Relaxed structures: KrF2

Hydrostatic pressure was applied to KrF2. The atoms and the lattice relaxed at each pressure.

KrF2 (P42/mnm), relaxed in r2SCAN+rVV10 (our DFT code):
{"group": "P4_2/mnm", "cell": {"a": 4.481, "c": 5.732}, "sites": [["F", "4f", 0.2002, 0.7998, 0.5], ["Kr", "2a", 0, 0, 0]]}

KrF2 (P42/mnm), relaxed in rVV10 (VASP):
{"group": "P4_2/mnm", "cell": {"a": 4.542, "c": 5.693}, "sites": [["F", "4f", 0.1956, 0.8044, 0.5], ["Kr", "2a", 0, 0, 0]]}

KrF2 (P42/mnm), relaxed in LDA (GPAW):
{"group": "P4_2/mnm", "cell": {"a": 4.36, "c": 5.487}, "sites": [["F", "4f", 0.1919, 0.8081, 0.5], ["Kr", "2a", 0, 0, 0]]}

KrF2 (P42/mnm), relaxed in BEEF-vdW (VASP):
{"group": "P4_2/mnm", "cell": {"a": 4.714, "c": 6.008}, "sites": [["F", "4f", 0.2079, 0.7921, 0.5], ["Kr", "2a", 0, 0, 0]]}

KrF2 (P42/mnm), at 0.5 GPa, relaxed in r2SCAN+rVV10 (our DFT code):
{"group": "P4_2/mnm", "cell": {"a": 4.446, "c": 5.666}, "sites": [["F", "4f", 0.1982, 0.8018, 0.5], ["Kr", "2a", 0, 0, 0]]}

KrF2 (P42/mnm), at 0.5 GPa, relaxed in rVV10 (VASP):
{"group": "P4_2/mnm", "cell": {"a": 4.508, "c": 5.636}, "sites": [["F", "4f", 0.1937, 0.8063, 0.5], ["Kr", "2a", 0, 0, 0]]}

KrF2 (P42/mnm), at 0.5 GPa, relaxed in BEEF-vdW (VASP):
{"group": "P4_2/mnm", "cell": {"a": 4.666, "c": 5.927}, "sites": [["F", "4f", 0.2053, 0.7947, 0.5], ["Kr", "2a", 0, 0, 0]]}

KrF2 (P42/mnm), at 1 GPa, relaxed in r2SCAN+rVV10 (our DFT code) (doubtful):
{"group": "P4_2/mnm", "cell": {"a": 4.418, "c": 5.611}, "sites": [["F", "4f", 0.1966, 0.8034, 0.5], ["Kr", "2a", 0, 0, 0]]}

KrF2 (P42/mnm), at 1 GPa, relaxed in rVV10 (VASP):
{"group": "P4_2/mnm", "cell": {"a": 4.48, "c": 5.589}, "sites": [["F", "4f", 0.1922, 0.8078, 0.5], ["Kr", "2a", 0, 0, 0]]}

KrF2 (P42/mnm), at 1 GPa, relaxed in BEEF-vdW (VASP):
{"group": "P4_2/mnm", "cell": {"a": 4.628, "c": 5.86}, "sites": [["F", "4f", 0.2033, 0.7967, 0.5], ["Kr", "2a", 0, 0, 0]]}

KrF2 (P42/mnm), at 1.5 GPa, relaxed in r2SCAN+rVV10 (our DFT code) (doubtful):
{"group": "P4_2/mnm", "cell": {"a": 4.395, "c": 5.564}, "sites": [["F", "4f", 0.1953, 0.8047, 0.5], ["Kr", "2a", 0, 0, 0]]}

KrF2 (P42/mnm), at 1.5 GPa, relaxed in rVV10 (VASP):
{"group": "P4_2/mnm", "cell": {"a": 4.456, "c": 5.547}, "sites": [["F", "4f", 0.1909, 0.8091, 0.5], ["Kr", "2a", 0, 0, 0]]}

KrF2 (P42/mnm), at 1.5 GPa, relaxed in BEEF-vdW (VASP):
{"group": "P4_2/mnm", "cell": {"a": 4.595, "c": 5.8}, "sites": [["F", "4f", 0.2016, 0.7984, 0.5], ["Kr", "2a", 0, 0, 0]]}

KrF2 (P42/mnm), at 2 GPa, relaxed in r2SCAN+rVV10 (our DFT code):
{"group": "P4_2/mnm", "cell": {"a": 4.375, "c": 5.52}, "sites": [["F", "4f", 0.1943, 0.8057, 0.5], ["Kr", "2a", 0, 0, 0]]}

KrF2 (P42/mnm), at 2 GPa, relaxed in LDA (GPAW):
{"group": "P4_2/mnm", "cell": {"a": 4.289, "c": 5.344}, "sites": [["F", "4f", 0.188, 0.812, 0.5], ["Kr", "2a", 0, 0, 0]]}

KrF2 (P42/mnm), at 2 GPa, relaxed in BEEF-vdW (VASP):
{"group": "P4_2/mnm", "cell": {"a": 4.565, "c": 5.75}, "sites": [["F", "4f", 0.2, 0.8, 0.5], ["Kr", "2a", 0, 0, 0]]}
